Relaxed structures: Mo3Ge

In Mo3Ge, one Mo atom in 24 was replaced by Zr or Pt. All runs used one cell of 32 atoms, in which the atoms and the lattice relaxed.

Zr substituting for Mo in Mo3Ge (Pm-3n), 1 in 24, relaxed in r2SCAN:
{"group": "I-4m2", "cell": {"a": 9.903, "c": 9.905}, "sites": [["Ge", "8i", 0, 0.2477, 0.1236], ["Ge", "8i", 0, 0.2499, 0.6253], ["Mo", "2a", 0, 0, 0], ["Mo", "2b", 0, 0, 0.5], ["Mo", "2d", 0, 0.5, 0.75], ["Mo", "4e", 0, 0, 0.2508], ["Mo", "4f", 0, 0.5, 0.5041], ["Mo", "16j", 0.1253, 0.2502, 0.8743], ["Mo", "16j", 0.1254, 0.2482, 0.3762], ["Zr", "2c", 0, 0.5, 0.25]]}

Zr substituting for Mo in Mo3Ge (Pm-3n), 1 in 24, relaxed in PBEsol:
{"group": "I-4m2", "cell": {"a": 9.849, "c": 9.849}, "sites": [["Ge", "8i", 0, 0.2479, 0.1236], ["Ge", "8i", 0, 0.2501, 0.6252], ["Mo", "2a", 0, 0, 0], ["Mo", "2b", 0, 0, 0.5], ["Mo", "2d", 0, 0.5, 0.75], ["Mo", "4e", 0, 0, 0.2508], ["Mo", "4f", 0, 0.5, 0.5036], ["Mo", "16j", 0.1252, 0.2501, 0.8744], ["Mo", "16j", 0.1253, 0.2482, 0.3761], ["Zr", "2c", 0, 0.5, 0.25]]}

Zr substituting for Mo in Mo3Ge (Pm-3n), 1 in 24, relaxed in r2SCAN+SOC:
{"group": "I-4m2", "cell": {"a": 9.904, "c": 9.905}, "sites": [["Ge", "8i", 0, 0.2478, 0.1236], ["Ge", "8i", 0, 0.2499, 0.6253], ["Mo", "2a", 0, 0, 0], ["Mo", "2b", 0, 0, 0.5], ["Mo", "2d", 0, 0.5, 0.75], ["Mo", "4e", 0, 0, 0.2508], ["Mo", "4f", 0, 0.5, 0.5041], ["Mo", "16j", 0.1253, 0.2502, 0.8743], ["Mo", "16j", 0.1254, 0.2483, 0.3762], ["Zr", "2c", 0, 0.5, 0.25]]}

Zr substituting for Mo in Mo3Ge (Pm-3n), 1 in 24, relaxed in HSE06:
{"group": "I-4m2", "cell": {"a": 9.854, "c": 9.855}, "sites": [["Ge", "8i", 0, 0.2478, 0.1235], ["Ge", "8i", 0, 0.2498, 0.6252], ["Mo", "2a", 0, 0, 0], ["Mo", "2b", 0, 0, 0.5], ["Mo", "2d", 0, 0.5, 0.75], ["Mo", "4e", 0, 0, 0.2509], ["Mo", "4f", 0, 0.5, 0.5044], ["Mo", "16j", 0.1254, 0.2503, 0.8743], ["Mo", "16j", 0.1254, 0.2483, 0.3762], ["Zr", "2c", 0, 0.5, 0.25]]}

Pt substituting for Mo in Mo3Ge (Pm-3n), 1 in 24, relaxed in r2SCAN:
{"group": "I-4m2", "cell": {"a": 9.856, "c": 9.923}, "sites": [["Ge", "8i", 0, 0.249, 0.6264], ["Ge", "8i", 0, 0.25, 0.1254], ["Mo", "2a", 0, 0, 0], ["Mo", "2b", 0, 0, 0.5], ["Mo", "2d", 0, 0.5, 0.75], ["Mo", "4e", 0, 0, 0.2496], ["Mo", "4f", 0, 0.5, 0.5077], ["Mo", "16j", 0.1247, 0.2499, 0.8756], ["Mo", "16j", 0.1255, 0.2491, 0.3765], ["Pt", "2c", 0, 0.5, 0.25]]}

Pt substituting for Mo in Mo3Ge (Pm-3n), 1 in 24, relaxed in PBEsol:
{"group": "I-4m2", "cell": {"a": 9.804, "c": 9.87}, "sites": [["Ge", "8i", 0, 0.249, 0.6263], ["Ge", "8i", 0, 0.2499, 0.1251], ["Mo", "2a", 0, 0, 0], ["Mo", "2b", 0, 0, 0.5], ["Mo", "2d", 0, 0.5, 0.75], ["Mo", "4e", 0, 0, 0.2497], ["Mo", "4f", 0, 0.5, 0.5076], ["Mo", "16j", 0.1247, 0.2498, 0.8754], ["Mo", "16j", 0.1253, 0.2492, 0.3764], ["Pt", "2c", 0, 0.5, 0.25]]}

Pt substituting for Mo in Mo3Ge (Pm-3n), 1 in 24, relaxed in r2SCAN+SOC:
{"group": "I-4m2", "cell": {"a": 9.857, "c": 9.92}, "sites": [["Ge", "8i", 0, 0.249, 0.6263], ["Ge", "8i", 0, 0.2499, 0.1254], ["Mo", "2a", 0, 0, 0], ["Mo", "2b", 0, 0, 0.5], ["Mo", "2d", 0, 0.5, 0.75], ["Mo", "4e", 0, 0, 0.2497], ["Mo", "4f", 0, 0.5, 0.5075], ["Mo", "16j", 0.1247, 0.2499, 0.8756], ["Mo", "16j", 0.1255, 0.2491, 0.3764], ["Pt", "2c", 0, 0.5, 0.25]]}

Pt substituting for Mo in Mo3Ge (Pm-3n), 1 in 24, relaxed in HSE06:
{"group": "I-4m2", "cell": {"a": 9.807, "c": 9.876}, "sites": [["Ge", "8i", 0, 0.2489, 0.6263], ["Ge", "8i", 0, 0.2503, 0.1259], ["Mo", "2a", 0, 0, 0], ["Mo", "2b", 0, 0, 0.5], ["Mo", "2d", 0, 0.5, 0.75], ["Mo", "4e", 0, 0, 0.2496], ["Mo", "4f", 0, 0.5, 0.5083], ["Mo", "16j", 0.1246, 0.25, 0.8757], ["Mo", "16j", 0.1258, 0.2489, 0.3766], ["Pt", "2c", 0, 0.5, 0.25]]}
